Relaxed structures: Ca2Pt4AgGa3

One point defect at a time was put into Ca2Pt4AgGa3: Ga vacancy (8-fold site); Pt vacancy (site 1 of 3). The perfect cell has 30 atoms. Its lattice was held, and the atoms relaxed.

Ca2Pt4AgGa3 (P-4m2), relaxed in r2SCAN+SOC:
{"group": "P-4m2", "cell": {"a": 4.103, "c": 11.188}, "sites": [["Ag", "1c", 0.5, 0.5, 0.5], ["Ca", "2g", 0, 0.5, 0.7478], ["Ga", "1d", 0, 0, 0.5], ["Ga", "2g", 0, 0.5, 0.1302], ["Pt", "1a", 0, 0, 0], ["Pt", "1b", 0.5, 0.5, 0], ["Pt", "2g", 0, 0.5, 0.3473]]}

A neutral Ga vacancy (8-fold site) in Ca2Pt4AgGa3 (P-4m2), 30-atom cell, relaxed in r2SCAN:
{"group": "C222", "cell": {"a": 5.801, "b": 17.404, "c": 11.223}, "sites": [["Ag", "2c", 0, 0.5, 0.5], ["Ag", "4h", 0, 0.1553, 0.5], ["Ca", "4k", 0.25, 0.25, 0.7447], ["Ca", "8l", 0.2374, 0.0805, 0.2571], ["Ga", "4h", 0, 0.3333, 0.5], ["Ga", "4k", 0.25, 0.25, 0.1371], ["Ga", "8l", 0.2479, 0.4154, 0.8742], ["Pt", "2a", 0, 0, 0], ["Pt", "2b", 0, 0.5, 0], ["Pt", "4g", 0, 0.169, 0], ["Pt", "4g", 0, 0.3305, 0], ["Pt", "4k", 0.25, 0.25, 0.3548], ["Pt", "8l", 0.2191, 0.4101, 0.6611]]}

A neutral Ga vacancy (8-fold site) in Ca2Pt4AgGa3 (P-4m2), 30-atom cell, relaxed in PBEsol:
{"group": "C222", "cell": {"a": 5.747, "b": 17.241, "c": 11.232}, "sites": [["Ag", "2c", 0, 0.5, 0.5], ["Ag", "4h", 0, 0.1565, 0.5], ["Ca", "4k", 0.25, 0.25, 0.7452], ["Ca", "8l", 0.2375, 0.0806, 0.2584], ["Ga", "4h", 0, 0.3327, 0.5], ["Ga", "4k", 0.25, 0.25, 0.1372], ["Ga", "8l", 0.2477, 0.4156, 0.8722], ["Pt", "2a", 0, 0, 0], ["Pt", "2b", 0, 0.5, 0], ["Pt", "4g", 0, 0.1685, 0], ["Pt", "4g", 0, 0.3309, 0], ["Pt", "4k", 0.25, 0.25, 0.354], ["Pt", "8l", 0.2207, 0.4104, 0.6595]]}

A neutral Ga vacancy (8-fold site) in Ca2Pt4AgGa3 (P-4m2), 30-atom cell, relaxed in r2SCAN+SOC:
{"group": "C222", "cell": {"a": 5.802, "b": 17.406, "c": 11.188}, "sites": [["Ag", "2c", 0, 0.5, 0.5], ["Ag", "4h", 0, 0.1553, 0.5], ["Ca", "4k", 0.25, 0.25, 0.7449], ["Ca", "8l", 0.2376, 0.0806, 0.2567], ["Ga", "4h", 0, 0.3332, 0.5], ["Ga", "4k", 0.25, 0.25, 0.1374], ["Ga", "8l", 0.2478, 0.4154, 0.8738], ["Pt", "2a", 0, 0, 0], ["Pt", "2b", 0, 0.5, 0], ["Pt", "4g", 0, 0.169, 0], ["Pt", "4g", 0, 0.3305, 0], ["Pt", "4k", 0.25, 0.25, 0.3556], ["Pt", "8l", 0.2196, 0.4104, 0.6602]]}

A neutral Pt vacancy (site 1 of 3) in Ca2Pt4AgGa3 (P-4m2), 30-atom cell, relaxed in r2SCAN:
{"group": "C222", "cell": {"a": 5.801, "b": 17.404, "c": 11.223}, "sites": [["Ag", "2c", 0, 0.5, 0.5], ["Ag", "4h", 0, 0.1633, 0.5], ["Ca", "4k", 0.25, 0.25, 0.7441], ["Ca", "8l", 0.2407, 0.4152, 0.2518], ["Ga", "2d", 0, 0, 0.5], ["Ga", "4h", 0, 0.3356, 0.5], ["Ga", "4k", 0.25, 0.25, 0.1309], ["Ga", "8l", 0.2342, 0.0804, 0.8785], ["Pt", "2b", 0, 0.5, 0], ["Pt", "4g", 0, 0.1686, 0], ["Pt", "4g", 0, 0.3357, 0], ["Pt", "4k", 0.25, 0.25, 0.3486], ["Pt", "8l", 0.2464, 0.0814, 0.66]]}

A neutral Pt vacancy (site 1 of 3) in Ca2Pt4AgGa3 (P-4m2), 30-atom cell, relaxed in PBEsol:
{"group": "C222", "cell": {"a": 5.747, "b": 17.241, "c": 11.232}, "sites": [["Ag", "2c", 0, 0.5, 0.5], ["Ag", "4h", 0, 0.1635, 0.5], ["Ca", "4k", 0.25, 0.25, 0.7441], ["Ca", "8l", 0.2385, 0.415, 0.2532], ["Ga", "2d", 0, 0, 0.5], ["Ga", "4h", 0, 0.3358, 0.5], ["Ga", "4k", 0.25, 0.25, 0.1324], ["Ga", "8l", 0.23, 0.0792, 0.878], ["Pt", "2b", 0, 0.5, 0], ["Pt", "4g", 0, 0.1692, 0], ["Pt", "4g", 0, 0.3362, 0], ["Pt", "4k", 0.25, 0.25, 0.3491], ["Pt", "8l", 0.2448, 0.0812, 0.6597]]}

A neutral Pt vacancy (site 1 of 3) in Ca2Pt4AgGa3 (P-4m2), 30-atom cell, relaxed in r2SCAN+SOC:
{"group": "C222", "cell": {"a": 5.802, "b": 17.406, "c": 11.188}, "sites": [["Ag", "2c", 0, 0.5, 0.5], ["Ag", "4h", 0, 0.1631, 0.5], ["Ca", "4k", 0.25, 0.25, 0.7443], ["Ca", "8l", 0.2404, 0.4153, 0.2513], ["Ga", "2d", 0, 0, 0.5], ["Ga", "4h", 0, 0.3359, 0.5], ["Ga", "4k", 0.25, 0.25, 0.1317], ["Ga", "8l", 0.2338, 0.0804, 0.8787], ["Pt", "2b", 0, 0.5, 0], ["Pt", "4g", 0, 0.1691, 0], ["Pt", "4g", 0, 0.3356, 0], ["Pt", "4k", 0.25, 0.25, 0.3498], ["Pt", "8l", 0.246, 0.0812, 0.6596]]}
